Relaxed structures: NbMoS4

Hydrostatic pressure was applied to NbMoS4. The atoms and the lattice relaxed at each pressure.

NbMoS4 (R3m), at 1.5 GPa, relaxed in r2SCAN+D3(BJ) (VASP):
{"group": "R3m", "cell": {"a": 3.238, "c": 35.44}, "sites": [["Mo", "3a", 0, 0, 0.0004], ["Nb", "3a", 0, 0, 0.5002], ["S", "3a", 0, 0, 0.1224], ["S", "3a", 0, 0, 0.2115], ["S", "3a", 0, 0, 0.6241], ["S", "3a", 0, 0, 0.7101]]}

NbMoS4 (R3m), at 1.5 GPa, relaxed in rev-vdW-DF2 (VASP):
{"group": "R3m", "cell": {"a": 3.233, "c": 35.296}, "sites": [["Mo", "3a", 0, 0, 0.9996], ["Nb", "3a", 0, 0, 0.4998], ["S", "3a", 0, 0, 0.2893], ["S", "3a", 0, 0, 0.3765], ["S", "3a", 0, 0, 0.7879], ["S", "3a", 0, 0, 0.8782]]}

NbMoS4 (R3m), at 3 GPa, relaxed in r2SCAN+D3(BJ) (VASP):
{"group": "R3m", "cell": {"a": 3.225, "c": 34.899}, "sites": [["Mo", "3a", 0, 0, 0.9996], ["Nb", "3a", 0, 0, 0.4998], ["S", "3a", 0, 0, 0.2893], ["S", "3a", 0, 0, 0.3766], ["S", "3a", 0, 0, 0.7878], ["S", "3a", 0, 0, 0.8782]]}

NbMoS4 (R3m), at 3 GPa, relaxed in rev-vdW-DF2 (VASP):
{"group": "R3m", "cell": {"a": 3.221, "c": 34.747}, "sites": [["Mo", "3a", 0, 0, 0.0003], ["Nb", "3a", 0, 0, 0.5002], ["S", "3a", 0, 0, 0.1211], ["S", "3a", 0, 0, 0.2129], ["S", "3a", 0, 0, 0.6228], ["S", "3a", 0, 0, 0.7114]]}

NbMoS4 (R3m), at 4.5 GPa, relaxed in r2SCAN+D3(BJ) (VASP):
{"group": "R3m", "cell": {"a": 3.213, "c": 34.452}, "sites": [["Mo", "3a", 0, 0, 0.0003], ["Nb", "3a", 0, 0, 0.5002], ["S", "3a", 0, 0, 0.1212], ["S", "3a", 0, 0, 0.2128], ["S", "3a", 0, 0, 0.6229], ["S", "3a", 0, 0, 0.7113]]}

NbMoS4 (R3m), at 4.5 GPa, relaxed in rev-vdW-DF2 (VASP):
{"group": "R3m", "cell": {"a": 3.209, "c": 34.324}, "sites": [["Mo", "3a", 0, 0, 0.0003], ["Nb", "3a", 0, 0, 0.5002], ["S", "3a", 0, 0, 0.1206], ["S", "3a", 0, 0, 0.2135], ["S", "3a", 0, 0, 0.6222], ["S", "3a", 0, 0, 0.7119]]}
